Crystal record: AgHgAlGaO4 (P3m1)

AgHgAlGaO4 was modelled from AgAuAl2O4 (P-6m2) by replacing Au by Hg, then making a 1 + 1 superlattice of Al and Ga (0001) planes (on the ordered crystal's own axes).

Method
Structure relaxed by r2SCAN in the program VASP. Also run on that structure: the hybrid HSE06 (VASP). Relaxed separately: the machine-learned potential SevenNet-l3i5.

Computing times, on virtual CPUs of a shared AMD EPYC server
Method | k-points | One run
r2SCAN (VASP) | 15×15×3 | 4 min on 2 CPUs
rMGGAC (VASP) | 15×15×3 | 16 min on 6 CPUs
rSCAN (VASP) | 15×15×3 | 6.1 min on 2 CPUs
HSE06 (VASP) | 16×16×4 | 3.7 h on 16 CPUs
SevenNet-l3i5 | n/a | 1.1 s on 1 CPU
One run is the wall time to compute the 8-atom cell from scratch, at fixed geometry with those k-points, plus any analysis of its bands, orbitals and charges, which differs between methods. HSE06 (VASP) takes its exact exchange from every second k-point along each axis.

HSE06 tends to make a metal's bands too wide and its moments too large, so a GGA is often nearer to measurement. The density of states is a broadened average over interpolated bands, and can be 20% or more from the value at the Fermi level itself.

Structure
data_AgHgAlGaO4
_symmetry_space_group_name_H-M 'P3m1'
_symmetry_Int_Tables_number 156
_cell_length_a 2.942
_cell_length_b 2.942
_cell_length_c 12.921
_cell_angle_alpha 90
_cell_angle_beta 90
_cell_angle_gamma 120
loop_
_atom_site_label
_atom_site_fract_x
_atom_site_fract_y
_atom_site_fract_z
O1 0 0 0.1581
O2 0 0 0.8353
O3 0.6667 0.3333 0.3164
O4 0.6667 0.3333 0.6904
Ga1 0.3333 0.6667 0.2388
Al1 0.3333 0.6667 0.761
Ag1 0 0 0.997
Hg1 0.6667 0.3333 0.5031

Properties
Property | Method and value
Formation energy (eV/atom) | r2SCAN gives −1.748, SevenNet-l3i5 gives −1.536
Volume per atom (Å³) | r2SCAN gives 12.11, SevenNet-l3i5 gives 12.54
Bulk modulus (GPa) | SevenNet-l3i5 gives 129
Density of states within 0.4 eV of E_F (states/eV per atom) | r2SCAN gives 0.28, HSE06 gives 0.24

It has no band gap in r2SCAN, and the states at the Fermi level are mainly O p and Ag d. It has none in HSE06 either.

Stability
At 0 K, SevenNet-l3i5 finds no imaginary vibration in a supercell of 32 atoms.